Relaxed structures from a DFT study of interstitial Al in MgO (Fm-3m)

They can include metastable forms and reference structures, such as a clean host or a free molecule. Learned potentials proposed many of the starting structures, and made any amorphous part.

A periodic cell (AlMg39O39, charge +2, net moment 1 μB), relaxed in HSE06:
79
Lattice="-6.306 4.204 6.306 -6.306 -6.306 4.204 6.306 4.204 6.306" pbc="T T T"
Mg -1.914 -0.011 1.924
O -2.089 -2.065 2.092
O 0.06 0.013 2.063
Al -3.666 0.533 3.675
O -2.017 0.119 4.088
O -4.085 2.182 4.083
Mg -4.192 -4.261 4.191
O -4.195 -2.278 4.196
Mg -2.102 -2.121 4.189
Mg 0.055 0.031 4.183
Mg 2.124 2.08 4.233
O 0.065 2.163 4.166
Mg -1.911 2.29 4.202
Mg -4.997 -0.791 4.987
O -6.195 -1.989 6.19
Mg -6.257 -4.201 6.27
O -4.178 -4.247 6.313
O -2.08 -2.083 6.284
Mg -2.098 0.025 6.316
O -0.007 0.028 6.272
O -6.291 2.119 6.279
Mg -4.183 2.103 6.309
O -2.083 2.118 6.258
Mg 0.028 2.124 6.307
O 2.107 2.126 6.323
Mg -4.05 -2.3 6.491
O -4.191 0.014 6.464
Mg -6.505 0.152 6.495
O 2.22 4.319 8.333
O -4.173 -2.106 8.438
Mg -2.049 -2.09 8.407
O -8.346 -2.041 8.366
Mg -6.247 -2.04 8.417
Mg -8.439 0.026 8.44
O -6.321 0.036 8.444
Mg -4.184 0.027 8.439
O -2.069 0.014 8.396
Mg 0.016 -0.024 8.355
Mg -6.275 2.136 8.43
O -4.195 2.128 8.393
Mg -2.121 2.117 8.359
O 0.017 2.117 8.39
Mg 2.118 2.081 8.414
Mg -4.177 4.205 8.381
O -2.098 4.201 8.379
Mg -0.019 4.216 8.406
Mg -0.197 1.899 10.358
O -10.481 -2.121 10.459
Mg -8.385 -2.082 10.503
O -6.279 -2.088 10.515
Mg -4.192 -2.09 10.473
O -2.071 -2.098 10.46
O -8.394 -0.003 10.509
Mg -6.316 0.016 10.5
O -4.203 0.027 10.467
Mg -2.121 -0.025 10.47
O -0.014 -0.05 10.484
O -6.313 2.136 10.5
O -2.144 2.082 10.487
Mg -4.208 2.151 10.464
O -4.199 4.222 10.502
Mg -2.152 4.216 10.488
O -0.173 4.214 10.496
O -2.106 6.329 10.489
Mg -0.023 6.301 10.479
Mg -4.22 0.183 12.437
Mg -8.37 -0.03 12.595
O -6.275 0.009 12.597
O -2.073 0.026 12.596
Mg -6.305 2.134 12.583
O -4.193 2.157 12.571
Mg -2.096 2.151 12.574
Mg -4.21 4.226 12.606
O -2.145 4.238 12.627
Mg -2.13 6.335 12.581
O -6.271 2.088 14.673
Mg -4.175 2.15 14.671
O -4.205 4.205 14.696
Mg -6.251 2.093 16.753

A periodic cell (AlMg39O39, charge +1), relaxed in HSE06:
79
Lattice="-6.306 4.204 6.306 -6.306 -6.306 4.204 6.306 4.204 6.306" pbc="T T T"
Mg -1.907 0.011 1.916
O 0.075 0.007 2.041
O -2.096 -2.063 2.1
Al -3.652 0.541 3.659
O -1.929 0.186 4.029
O -4.02 2.263 4.024
Mg -4.201 -4.294 4.197
Mg -2.139 -2.096 4.193
Mg 0.061 0.039 4.178
Mg 2.124 2.086 4.235
O 0.078 2.178 4.178
Mg -1.907 2.293 4.185
O -4.253 -2.364 4.255
Mg -4.951 -0.746 4.939
O -6.222 -2.015 6.225
O -4.178 -4.261 6.333
Mg -6.256 -4.196 6.268
O -2.091 -2.081 6.281
Mg -2.13 0.025 6.293
O -0.01 0.029 6.278
O -6.289 2.105 6.275
Mg -4.183 2.067 6.283
O -2.086 2.112 6.266
Mg 0.028 2.125 6.312
O 2.108 2.122 6.331
Mg -4.09 -2.289 6.479
O -4.244 -0.035 6.542
Mg -6.492 0.113 6.485
O 2.288 4.386 8.243
O -4.17 -2.118 8.449
Mg -2.049 -2.093 8.397
O -8.333 -2.027 8.375
Mg -6.247 -2.037 8.419
Mg -8.439 0.031 8.447
O -2.068 0.014 8.392
Mg 0.012 -0.02 8.36
Mg -6.28 2.131 8.428
O -4.198 2.131 8.392
Mg -2.119 2.115 8.365
O 0.02 2.122 8.399
Mg -4.179 4.196 8.373
O -2.101 4.199 8.377
Mg 0.002 4.215 8.441
O -6.338 0.041 8.459
Mg -4.191 0.026 8.463
Mg 2.116 2.106 8.453
O -2.051 -2.106 10.441
Mg -0.184 1.909 10.396
O -10.48 -2.133 10.454
Mg -8.382 -2.089 10.504
O -6.28 -2.089 10.525
Mg -4.185 -2.09 10.468
O -0.022 -0.065 10.473
O -8.399 -0.005 10.518
Mg -6.326 0.015 10.509
O -4.21 0.044 10.458
Mg -2.114 -0.023 10.466
O -6.32 2.137 10.503
Mg -4.214 2.149 10.463
O -2.155 2.075 10.477
O -4.206 4.222 10.504
Mg -2.181 4.209 10.494
O -2.107 6.325 10.489
Mg -0.003 6.265 10.48
O -0.255 4.161 10.551
Mg -4.2 0.188 12.434
Mg -8.38 -0.029 12.598
O -6.28 0.004 12.603
O -2.033 0.064 12.557
Mg -6.31 2.135 12.583
O -4.199 2.173 12.552
Mg -2.09 2.152 12.572
Mg -4.215 4.233 12.617
O -2.157 4.24 12.646
Mg -2.127 6.328 12.584
O -6.269 2.082 14.665
Mg -4.167 2.155 14.659
O -4.208 4.204 14.699
Mg -6.251 2.08 16.741

A periodic cell (AlMg39O39, charge +3), relaxed in DD-RSH-CAM:
79
Lattice="-6.306 4.204 6.306 -6.306 -6.306 4.204 6.306 4.204 6.306" pbc="T T T"
Mg -1.798 -0.292 1.806
O -2.084 -2.148 2.091
O 0.058 -0.019 2.084
Al -3.156 1.048 3.152
O -2.166 0.075 4.135
O -4.145 2.032 4.125
Mg -4.212 -4.219 4.204
O -4.22 -2.153 4.22
Mg -2.106 -2.152 4.205
Mg 0.06 0.011 4.201
O 0.058 2.12 4.216
Mg 2.121 2.095 4.208
Mg -4.514 -0.299 4.494
Mg -1.797 2.392 4.495
Mg -6.244 -4.216 6.303
O -4.197 -4.217 6.303
O -6.32 -2.121 6.305
O -2.123 -2.066 6.283
O -4.222 -0.008 6.348
O -0.024 0.03 6.286
O -6.295 2.1 6.286
O 2.12 2.122 6.34
O 0.011 4.204 6.32
Mg -4.194 -2.175 6.368
Mg -6.381 0.006 6.364
Mg -2.109 0.018 6.361
Mg -4.2 2.104 6.352
O -2.087 2.12 6.351
Mg 0.075 2.105 6.388
O -8.389 -2.058 8.413
O -4.188 -2.103 8.409
Mg -2.095 -2.107 8.392
Mg -6.23 -2.041 8.398
Mg -8.425 -0.001 8.405
O -6.306 0 8.405
Mg -4.188 -0.001 8.406
O -2.091 -0.001 8.406
Mg 0 -0.003 8.405
Mg -6.232 2.041 8.412
Mg 2.109 2.043 8.424
O -4.189 2.101 8.402
Mg -2.097 2.104 8.418
O 0.023 2.116 8.438
Mg -4.186 4.209 8.397
O -2.112 4.203 8.418
Mg -0.065 4.2 8.416
O 2.164 4.266 8.484
Mg -6.382 -0.007 10.447
Mg -4.191 2.172 10.444
O -10.493 -2.124 10.469
Mg -4.2 -2.107 10.459
O -2.087 -2.124 10.459
O -8.425 0.002 10.506
O -4.224 0.005 10.464
Mg -2.112 -0.022 10.451
O -0.028 -0.033 10.525
Mg -0.076 2.015 10.512
O -6.317 2.12 10.506
O -2.12 2.062 10.529
O -4.198 4.215 10.507
Mg -2.124 4.195 10.502
O -0.062 4.188 10.525
O -2.112 6.304 10.493
Mg -0.064 6.305 10.496
Mg -8.422 -2.039 10.58
Mg -4.509 0.295 12.32
Mg -2.115 6.239 12.536
Mg -8.429 0.006 12.614
O -6.365 0.012 12.591
Mg -2.109 2.149 12.607
Mg -6.384 2.184 12.605
O -4.222 2.151 12.591
Mg -4.209 4.217 12.606
O -2.116 4.198 12.609
O -2.168 -0.078 12.679
O -6.281 2.083 14.679
Mg -4.196 2.158 14.692
O -4.215 4.202 14.711
Mg -6.231 2.097 16.729

A periodic cell (AlMg39O39, charge +2, net moment 1 μB), relaxed in DD-RSH-CAM:
79
Lattice="-6.306 4.204 6.306 -6.306 -6.306 4.204 6.306 4.204 6.306" pbc="T T T"
Mg -1.91 -0.01 1.92
O -2.091 -2.066 2.093
O 0.059 0.011 2.061
Al -3.656 0.543 3.663
O -2.015 0.131 4.078
O -4.074 2.182 4.071
Mg -4.192 -4.256 4.191
O -4.196 -2.276 4.196
Mg -2.102 -2.129 4.188
Mg 0.053 0.032 4.185
Mg 2.122 2.078 4.236
O 0.065 2.165 4.17
Mg -1.906 2.294 4.2
Mg -5 -0.793 4.992
O -6.192 -1.986 6.189
Mg -6.257 -4.206 6.269
O -4.18 -4.245 6.316
O -2.087 -2.084 6.284
Mg -2.097 0.027 6.326
O -0.007 0.026 6.274
O -6.29 2.115 6.278
Mg -4.183 2.107 6.317
O -2.083 2.119 6.262
Mg 0.03 2.124 6.313
O 2.108 2.124 6.325
Mg -4.055 -2.302 6.498
O -4.192 0.016 6.464
Mg -6.506 0.15 6.499
O 2.231 4.329 8.332
O -4.175 -2.108 8.441
Mg -2.051 -2.092 8.412
O -8.343 -2.042 8.366
Mg -6.247 -2.04 8.425
Mg -8.438 0.02 8.441
O -6.323 0.036 8.444
Mg -4.184 0.029 8.436
O -2.069 0.014 8.398
Mg 0.015 -0.028 8.355
Mg -6.276 2.137 8.433
O -4.196 2.132 8.395
Mg -2.123 2.119 8.36
O 0.017 2.117 8.395
Mg 2.119 2.069 8.414
Mg -4.18 4.209 8.382
O -2.101 4.203 8.378
Mg -0.028 4.217 8.405
Mg -0.197 1.896 10.361
O -10.482 -2.117 10.457
Mg -8.387 -2.082 10.504
O -6.278 -2.088 10.518
Mg -4.192 -2.091 10.475
O -2.069 -2.1 10.46
O -8.394 -0.005 10.509
Mg -6.317 0.014 10.497
O -4.202 0.028 10.463
Mg -2.12 -0.025 10.469
O -0.013 -0.05 10.481
O -6.314 2.138 10.499
O -2.141 2.083 10.484
Mg -4.206 2.153 10.462
O -4.198 4.222 10.503
Mg -2.148 4.216 10.489
O -0.172 4.214 10.496
O -2.108 6.328 10.49
Mg -0.033 6.302 10.477
Mg -4.221 0.186 12.429
Mg -8.374 -0.031 12.594
O -6.279 0.008 12.594
O -2.063 0.035 12.587
Mg -6.31 2.133 12.581
Mg -2.099 2.15 12.572
O -4.196 2.155 12.566
Mg -4.207 4.222 12.606
O -2.143 4.237 12.63
Mg -2.133 6.334 12.584
O -6.273 2.087 14.672
Mg -4.176 2.145 14.668
O -4.204 4.197 14.695
Mg -6.249 2.091 16.75

A periodic cell (AlMg39O39, charge +1), relaxed in DD-RSH-CAM:
79
Lattice="-6.306 4.204 6.306 -6.306 -6.306 4.204 6.306 4.204 6.306" pbc="T T T"
Mg -1.904 0.015 1.913
O 0.074 0.006 2.037
O -2.099 -2.065 2.103
Al -3.643 0.548 3.65
O -1.927 0.207 4.01
O -4 2.262 4.003
Mg -4.202 -4.289 4.194
Mg -2.142 -2.108 4.193
Mg 0.054 0.041 4.179
Mg 2.12 2.085 4.237
O 0.079 2.179 4.182
Mg -1.902 2.297 4.178
O -4.257 -2.366 4.256
Mg -4.949 -0.744 4.941
O -6.216 -2.01 6.222
O -4.18 -4.26 6.334
Mg -6.256 -4.195 6.265
O -2.095 -2.081 6.282
Mg -2.132 0.026 6.308
O -0.011 0.028 6.28
O -6.289 2.102 6.274
Mg -4.186 2.068 6.297
O -2.088 2.112 6.27
Mg 0.029 2.124 6.317
O 2.108 2.121 6.332
Mg -4.092 -2.289 6.485
O -4.25 -0.037 6.549
Mg -6.493 0.112 6.489
O 2.309 4.408 8.243
Mg -2.052 -2.097 8.402
O -8.33 -2.029 8.378
Mg -6.247 -2.039 8.423
Mg -8.437 0.024 8.445
O -2.069 0.012 8.395
Mg 0.011 -0.023 8.36
Mg -6.283 2.131 8.433
O -4.2 2.133 8.397
Mg -2.121 2.116 8.367
O 0.021 2.123 8.4
Mg -4.184 4.198 8.375
O -2.107 4.2 8.377
Mg -0.012 4.215 8.44
O -4.171 -2.121 8.454
O -6.34 0.04 8.461
Mg -4.192 0.027 8.463
Mg 2.116 2.09 8.453
O -2.047 -2.108 10.441
Mg -0.182 1.908 10.394
O -10.481 -2.13 10.454
Mg -8.385 -2.091 10.506
O -6.28 -2.089 10.527
Mg -4.184 -2.089 10.475
O -0.019 -0.064 10.467
O -8.4 -0.009 10.516
Mg -6.327 0.014 10.509
O -4.209 0.048 10.454
Mg -2.109 -0.02 10.465
O -6.323 2.139 10.502
O -2.152 2.077 10.471
Mg -4.212 2.152 10.464
O -4.206 4.223 10.506
Mg -2.178 4.208 10.494
O -2.111 6.322 10.491
Mg -0.018 6.263 10.479
O -0.257 4.158 10.553
Mg -4.197 0.19 12.427
O -2.016 0.079 12.542
O -4.198 2.172 12.548
Mg -8.385 -0.031 12.597
O -6.286 0.003 12.603
Mg -6.313 2.135 12.581
Mg -2.084 2.151 12.569
Mg -4.212 4.228 12.617
O -2.155 4.238 12.648
Mg -2.13 6.327 12.587
O -6.271 2.08 14.664
Mg -4.166 2.145 14.656
O -4.206 4.194 14.697
Mg -6.25 2.079 16.739
